Crystal record: In2AlPBi2 (I-4m2)

This crystal was built from In2GaPSb2 (I-4m2; itself made from InSb by substitution) by replacing Sb by Bi, then replacing Ga by Al.

How was it computed?
The geometry is from r2SCAN (VASP, 520 eV cutoff) under symmetry constraints. Values from PBEsol (GPAW), the machine-learned potential PET-OMAD-S and LDA (VASP) follow a separate relaxation.

Computing times, on virtual CPUs of a shared Intel Xeon server
Method | k-points | One run
r2SCAN (VASP) | 8×8×8 | not given
r2SCAN (GPAW) | 8×8×8 | 16 min on 8 CPUs
PBEsol (GPAW) | 8×8×8 | 13 min on 2 CPUs
LDA (VASP) | 8×8×8 | not given
r2SCAN+D4 (VASP) | 8×8×8 | not given
HSE03 (VASP) | 5×5×5 | not given
PET-OMAD-S | n/a | under 1 s on 1 CPU
One run is the wall time to compute the 6-atom cell from scratch, at fixed geometry with those k-points, plus any analysis of its bands, orbitals and charges, which differs between methods.

The formation energy's elemental references include orthorhombic P.

Where are the atoms?
data_In2AlPBi2
_symmetry_space_group_name_H-M 'I-4m2'
_symmetry_Int_Tables_number 119
_cell_length_a 4.467
_cell_length_b 4.467
_cell_length_c 19.088
_cell_angle_alpha 90
_cell_angle_beta 90
_cell_angle_gamma 90
loop_
_atom_site_label
_atom_site_fract_x
_atom_site_fract_y
_atom_site_fract_z
P1 0.5 0 0.25
Al1 0 0 0.5
In1 0 0 0.1774
Bi1 0 0.5 0.0828

What is known of its stability?
At 0 K, PET-OMAD-S finds no imaginary vibration in a supercell of 24 atoms.

What does the calculation predict?
Property | r2SCAN | PBEsol | PET-OMAD-S | LDA
Formation energy (eV/atom) | −0.100 | 0.018 | 0.029 | 0.028
Volume per atom (Å³) | 31.74 | 31.24 | 31.35 | 30.78
Bulk modulus (GPa) | n/a | n/a | 44 | n/a

It has no band gap in r2SCAN.